Relaxed structures: MgSiN2

Films of MgSiN2 with (110) faces were cut to different thicknesses. Each has the bulk's composition, and bare surfaces. Indices refer to the conventional cell of the ordered crystal (I-42d). The in-plane lattice was held at the bulk's, and all atoms relaxed.

The (110) surface of MgSiN2 (I-42d), 4.9 Å film, relaxed in PBEsol (VASP):
12
Lattice="5.157 -0.0004 0 -1.0378 5.0515 0 0 0 16.6648" pbc="T T F"
N 1.706 0.534 6.523
Mg 2.058 2.502 6.659
N 3.901 3.384 6.92
Si -0.801 5.018 6.993
N 4.452 0.85 8.137
Si 4.569 2.581 8.332
Mg 1.601 5.002 8.332
N 1.085 3.045 8.527
Si 2.14 2.3 9.672
N 3.649 3.074 9.745
Mg 0.023 0.006 10.006
N 1.88 0.747 10.142

The (110) surface of MgSiN2 (I-42d), 6.5 Å film, relaxed in PBEsol (VASP):
16
Lattice="5.157 -0.0004 0 -1.0378 5.0515 0 0 0 18.2949" pbc="T T F"
N 1.687 0.507 6.501
Mg 2.035 2.476 6.697
N 3.879 3.352 6.942
Si -0.807 4.98 6.998
N 4.469 0.817 8.15
Si 4.578 2.553 8.334
Mg 1.598 5.025 8.255
N 1.097 3.019 8.517
N 3.676 3.019 9.778
Si 2 2.553 9.961
Mg -0.981 5.026 10.04
N 1.891 0.817 10.145
Si 1.772 4.98 11.297
N 1.3 3.353 11.353
Mg 4.613 2.476 11.598
N 4.266 0.507 11.794

The (110) surface of MgSiN2 (I-42d), 8.2 Å film, relaxed in PBEsol (VASP):
20
Lattice="5.157 -0.0004 0 -1.0378 5.0515 0 0 0 19.925" pbc="T T F"
N 1.71 0.529 6.504
Mg 2.066 2.497 6.708
N 3.915 3.365 6.938
Si -0.787 4.996 6.98
N 4.476 0.831 8.127
Mg 2.627 0.002 8.29
Si 4.609 2.567 8.332
N 1.127 3.034 8.532
N 3.717 3.01 9.783
Mg 5.151 0.004 9.963
Si 2.033 2.547 9.963
N 1.918 0.805 10.142
N 1.374 3.337 11.393
Si 2.532 0.02 11.593
Mg 4.646 2.477 11.635
N 4.205 0.499 11.798
Si -0.933 4.817 12.945
N 1.611 0.539 12.987
Mg 2.089 2.525 13.217
N 3.945 3.27 13.422

The (110) surface of MgSiN2 (I-42d), 9.8 Å film, relaxed in PBEsol (VASP):
24
Lattice="5.157 -0.0004 0 -1.0378 5.0515 0 0 0 21.5551" pbc="T T F"
N 1.703 0.511 6.51
Mg 2.06 2.478 6.708
N 3.91 3.348 6.93
Si -0.795 4.979 6.982
N 4.466 0.814 8.128
Si 4.602 2.549 8.322
Mg 1.58 5.033 8.298
N 1.119 3.012 8.533
N 3.703 3.005 9.765
Mg 5.139 0.003 9.983
Si 2.025 2.526 9.963
N 1.909 0.785 10.154
N 1.39 3.311 11.401
Si 2.544 0 11.592
Mg 4.62 2.529 11.572
N 4.222 0.479 11.79
N 1.638 0.486 13.022
Si 5.121 0.023 13.233
Mg 2.099 2.507 13.257
N 3.947 3.34 13.427
N 4.429 0.822 14.625
Si -0.276 2.454 14.573
Mg 1.541 5.004 14.847
N 1.184 3.037 15.045
